Relaxed structures: AlP

The amount of Sn in AlP was varied, by putting it in place of one Al atom in cells of 36, 16 and 8 atoms. In each cell the atoms and the lattice relaxed.

Sn substituting for Al in AlP (P63mc), 5.56% Sn, relaxed in LDA (GPAW):
{"group": "R3m", "cell": {"a": 11.587, "c": 18.891}, "sites": [["Al", "3a", 0, 0, 0.2215], ["Al", "3a", 0, 0, 0.5569], ["Al", "9b", 0.2207, 0.4414, 0.7231], ["Al", "9b", 0.221, 0.442, 0.3868], ["Al", "9b", 0.2214, 0.1107, 0.3893], ["Al", "18c", 0.0009, 0.3366, 0.8894], ["P", "3a", 0, 0, 0.0213], ["P", "3a", 0, 0, 0.3471], ["P", "3a", 0, 0, 0.6827], ["P", "9b", 0.2141, 0.4282, 0.5114], ["P", "9b", 0.2215, 0.1108, 0.5144], ["P", "9b", 0.222, 0.4439, 0.8479], ["P", "18c", 0.0002, 0.3345, 0.6808], ["Sn", "3a", 0, 0, 0.8872]]}

Sn substituting for Al in AlP (P63mc), 12.5% Sn, relaxed in LDA (GPAW):
16
Lattice="-3.8919 0.0034 -6.3055 3.8919 0.0034 -6.3055 -3.8919 -6.7456 0.0036" pbc="T T T"
P -1.959 -1.128 -10.241
P -3.892 -4.482 -10.148
Al -1.958 -5.642 -9.47
Al 0 -2.212 -9.497
P 0 -2.067 -7.151
P -5.694 -5.7 -7.118
P -2.09 -5.7 -7.118
P -3.892 -2.251 -7.062
Sn 0 -4.476 -6.383
Al -1.957 -1.132 -6.288
Al 1.957 -1.132 -6.288
Al -3.892 -4.48 -6.249
P -3.892 -4.495 -3.872
P -1.932 -1.131 -3.935
Al -1.934 -5.645 -3.165
Al 0 -2.235 -3.13

Sn substituting for Al in AlP (P63mc), 25% Sn, relaxed in LDA (GPAW):
8
Lattice="3.8718 0 0 -1.9359 3.3531 0 0 0 13.323" pbc="T T T"
Sn 0 2.235 0.047
P 0 2.235 2.799
Al 1.936 1.118 3.556
P 1.936 1.118 5.918
Al 0 2.235 6.673
P 0 2.235 9.05
Al 1.936 1.118 9.787
P 1.936 1.118 12.158
